Computed properties of Hg5Sn3Se8 (R-3m)

Hg5Sn3Se8 was modelled from Cd5Sn3Se8 (R-3m; itself made from CdSe by substitution) by replacing Cd by Hg.

How was it computed?
Structure relaxed by r2SCAN in our DFT code. Relaxed separately: the hybrid HSE06 (our DFT code) and PBEsol (our DFT code).

Computing times, on virtual CPUs of a shared AMD EPYC server
Method | k-points | One run
r2SCAN (our DFT code) | 5×5×5 | 87 s on 2 CPUs
PBEsol (our DFT code) | 5×5×5 | 1.7 min on 1 CPU
r2SCAN+rVV10 (our DFT code) | 5×5×5 | 77 s on 4 CPUs
sX-LDA (VASP) | 3×3×3 | not given
HSE06 (our DFT code) | 5×5×5 | 64 s on 16 CPUs
One run is the wall time to compute the 16-atom cell from scratch, at fixed geometry with those k-points, plus any analysis of its bands, orbitals and charges, which differs between methods.

A machine-learned potential finds that this structure, once disturbed, distorts and gains at least 14 meV per atom. HSE06 tends to make a metal's bands too wide and its moments too large, so a GGA is often nearer to measurement. The density of states is a broadened average over interpolated bands, and can be 20% or more from the value at the Fermi level itself.

Where are the atoms?
The crystal is trigonal (R-3m). Its primitive cell in POSCAR format:
Hg5Sn3Se8
1.0
4.1167 -2.3768 6.7085
0 4.7536 6.7085
-4.1167 -2.3768 6.7085
Se Hg Sn
8 5 3
Direct
0.7499 0.2516 0.7499
0.251 0.251 0.251
0.2516 0.7499 0.7499
0.7499 0.7499 0.2516
0.2501 0.2501 0.7484
0.7484 0.2501 0.2501
0.749 0.749 0.749
0.2501 0.7484 0.2501
0 0.5 0
0.5 0.5 0.5
0.5 0 0
0 0 0.5
0 0 0
0.5 0.5 0
0 0.5 0.5
0.5 0 0.5

What is known of its stability?
At 0 K, r2SCAN finds no imaginary vibration at the zone centre, though the machine-learned potential PET-OMat-S finds it unstable, with imaginary vibration at the zone centre (down to 27i cm⁻¹).

What does the calculation predict?
Method | Formation energy (eV/atom) | Volume per atom (Å³) | Density of states within 0.4 eV of E_F (states/eV per atom) | Highest phonon at Γ (cm⁻¹)
r2SCAN | −0.255 | 24.62 | 0.28 | 150
HSE06 | −0.231 | 24.55 | 0.22 | n/a
PBEsol | −0.262 | 23.79 | 0.29 | 155

It has no band gap in r2SCAN. It has none in HSE06 either.